Relaxed structures: ThCu2

The outermost plane of Cu on both faces of a (10-11) film of ThCu2 was replaced by Al, Zn or Au. The film has 12 atoms in its cell. They relaxed, at the in-plane lattice that an earlier step gave it.

A (10-11) film of ThCu2, about 10 Å thick, relaxed in PBEsol:
12
Lattice="5.5181 0.0001 0 -1.7061 3.9897 0 0 0 21.416" pbc="T T F"
Cu 4.343 1.857 6.916
Th 1.666 3.072 6.873
Cu 0.572 0.245 7.489
Cu 2.573 1.1 8.766
Th -0.238 2.258 9.627
Cu 2.532 3.442 9.662
Cu 0.081 0.035 11.754
Th 2.852 1.219 11.789
Cu 0.04 2.377 12.65
Cu 2.041 3.232 13.927
Th 0.947 0.405 14.543
Cu 3.788 1.62 14.5

A (10-11) film of ThCu2, about 10 Å thick, with Al for the outermost Cu, relaxed in PBEsol:
12
Lattice="5.5181 0.0001 0 -1.7061 3.9897 0 0 0 20.6734" pbc="T T F"
Al 4.226 1.807 6.451
Th 1.487 2.995 6.475
Cu 0.44 0.188 7.175
Cu 2.513 1.075 8.359
Cu 2.566 3.457 9.183
Th -0.239 2.257 9.364
Th 2.853 1.22 11.31
Cu 0.047 0.02 11.49
Cu 0.1 2.402 12.315
Cu 2.173 3.289 13.498
Th 1.127 0.482 14.198
Al 3.906 1.67 14.223

A (10-11) film of ThCu2, about 10 Å thick, with Zn for the outermost Cu, relaxed in PBEsol:
12
Lattice="5.5181 0.0001 0 -1.7061 3.9897 0 0 0 20.6734" pbc="T T F"
Zn 4.277 1.829 6.468
Th 1.559 3.026 6.506
Cu 0.499 0.213 7.191
Cu 2.555 1.093 8.382
Cu 2.577 3.461 9.23
Th -0.219 2.266 9.326
Th 2.832 1.211 11.347
Cu 0.037 0.016 11.443
Cu 0.058 2.384 12.291
Cu 2.114 3.264 13.483
Th 1.054 0.451 14.167
Zn 3.854 1.648 14.206

A (10-11) film of ThCu2, about 10 Å thick, with Au for the outermost Cu, relaxed in PBEsol:
12
Lattice="5.5181 0.0001 0 -1.7061 3.9897 0 0 0 20.6734" pbc="T T F"
Au 4.397 1.88 6.163
Th 1.71 3.091 6.489
Cu 0.665 0.284 7.098
Cu 2.528 1.081 8.475
Th -0.279 2.24 9.199
Cu 2.498 3.428 9.327
Cu 0.115 0.049 11.346
Th 2.893 1.237 11.475
Cu 0.085 2.396 12.198
Cu 1.948 3.193 13.575
Th 0.903 0.386 14.185
Au 3.734 1.597 14.51
